Crystal record: MoPdGe2Si2 (R-3m)

This crystal was derived from RuNiGe2Si2 (R-3m; itself made from CoNiSi4 by substitution) by replacing Ni by Pd, then replacing Ru by Mo.

Method
r2SCAN: meta-GGA DFT (VASP), gave the structure
PBEsol: plane-wave DFT (GPAW), relaxed for itself

Computing times, on virtual CPUs of a shared Intel Xeon server
Method | k-points | One run
r2SCAN (VASP) | 10×10×10 | not given
r2SCAN (GPAW) | 10×10×10 | 15 min on 8 CPUs
PBEsol (GPAW) | 10×10×10 | 3.6 min on 6 CPUs
r2SCAN-L (VASP) | 10×10×10 | not given
One run is the wall time to compute the 6-atom cell from scratch, at fixed geometry with those k-points, plus any analysis of its bands, orbitals and charges, which differs between methods.

A machine-learned potential finds that this structure, once disturbed, distorts and gains at least 63 meV per atom. The density of states is a broadened average over interpolated bands, and can be 20% or more from the value at the Fermi level itself.

Structure
data_MoPdGe2Si2
_symmetry_space_group_name_H-M 'R-3m'
_symmetry_Int_Tables_number 166
_cell_length_a 3.883
_cell_length_b 3.883
_cell_length_c 23.089
_cell_angle_alpha 90
_cell_angle_beta 90
_cell_angle_gamma 120
loop_
_atom_site_label
_atom_site_fract_x
_atom_site_fract_y
_atom_site_fract_z
Si1 0 0 0.1158
Pd1 0 0 0.5
Ge1 0 0 0.3902
Mo1 0 0 0

Properties
Method | Formation energy (eV/atom) | Volume per atom (Å³) | Density of states at E_F (states/eV per atom)
r2SCAN | 0.080 | 16.75 | 0.51
PBEsol | −0.026 | 16.59 | 0.58

It has no band gap in r2SCAN, and the states at the Fermi level are mainly Mo d. The machine-learned potential MACE-MPA-0 has no result, as it relaxes the crystal to another structure.

Stability
In r2SCAN it is unstable against its elements.